Relaxed structures: TiRu3O8

In TiRu3O8, one O atom in 16 (site 3 of 3) was replaced by N or Cl. All runs used one cell of 24 atoms, in which the atoms and the lattice relaxed.

TiRu3O8 (Cmmm), relaxed in PBEsol (Quantum ESPRESSO):
{"group": "Cmmm", "cell": {"a": 6.541, "b": 6.556, "c": 5.812}, "sites": [["O", "4g", 0.1883, 0, 0], ["O", "4h", 0.2129, 0, 0.5], ["O", "8n", 0, 0.2985, 0.2456], ["Ru", "2c", 0, 0.5, 0.5], ["Ru", "4k", 0, 0, 0.2633], ["Ti", "2b", 0, 0.5, 0]]}

N substituting for O (site 3 of 3) in TiRu3O8 (Cmmm), 1 in 16, relaxed in PBEsol (Quantum ESPRESSO):
{"group": "Imm2", "cell": {"a": 6.591, "b": 11.461, "c": 6.593}, "sites": [["N", "2a", 0, 0, 0.7874], ["O", "2a", 0, 0, 0.2144], ["O", "2b", 0, 0.5, 0.2128], ["O", "2b", 0, 0.5, 0.7825], ["O", "4d", 0, 0.2477, 0.8099], ["O", "4d", 0, 0.2521, 0.1898], ["O", "8e", 0.2027, 0.3735, 0.5021], ["O", "8e", 0.2034, 0.1275, 0.4973], ["Ru", "2a", 0, 0, 0.5166], ["Ru", "2b", 0, 0.5, 0.498], ["Ru", "4d", 0, 0.1137, 0.0014], ["Ru", "4d", 0, 0.382, 0.9972], ["Ti", "4d", 0, 0.2503, 0.4972]]}

Cl substituting for O (site 3 of 3) in TiRu3O8 (Cmmm), 1 in 16, relaxed in PBEsol (Quantum ESPRESSO):
{"group": "Imm2", "cell": {"a": 6.532, "b": 11.724, "c": 6.756}, "sites": [["Cl", "2a", 0, 0, 0.2096], ["O", "2a", 0, 0, 0.82], ["O", "2b", 0, 0.5, 0.2149], ["O", "2b", 0, 0.5, 0.7777], ["O", "4d", 0, 0.2613, 0.1903], ["O", "4d", 0, 0.2648, 0.7921], ["O", "8e", 0.2001, 0.1249, 0.5102], ["O", "8e", 0.2026, 0.3689, 0.4885], ["Ru", "2a", 0, 0, 0.5458], ["Ru", "2b", 0, 0.5, 0.4952], ["Ru", "4d", 0, 0.1398, 0.9886], ["Ru", "4d", 0, 0.3884, 0.9988], ["Ti", "4d", 0, 0.2504, 0.5012]]}
